Relaxed structures: CrZnTe2

In CrZnTe2, every Cr atom was replaced by Mn or Co. Each began in the structure of CrZnTe2, and the atoms and the lattice relaxed within its symmetry.

CrZnTe2 (R-3m), spin-polarized, not the ground state, relaxed in PBEsol (VASP):
{"group": "R-3m", "cell": {"a": 3.94, "c": 19.94}, "sites": [["Cr", "3a", 0, 0, 0], ["Te", "6c", 0, 0, 0.2562], ["Zn", "3b", 0, 0, 0.5]]}
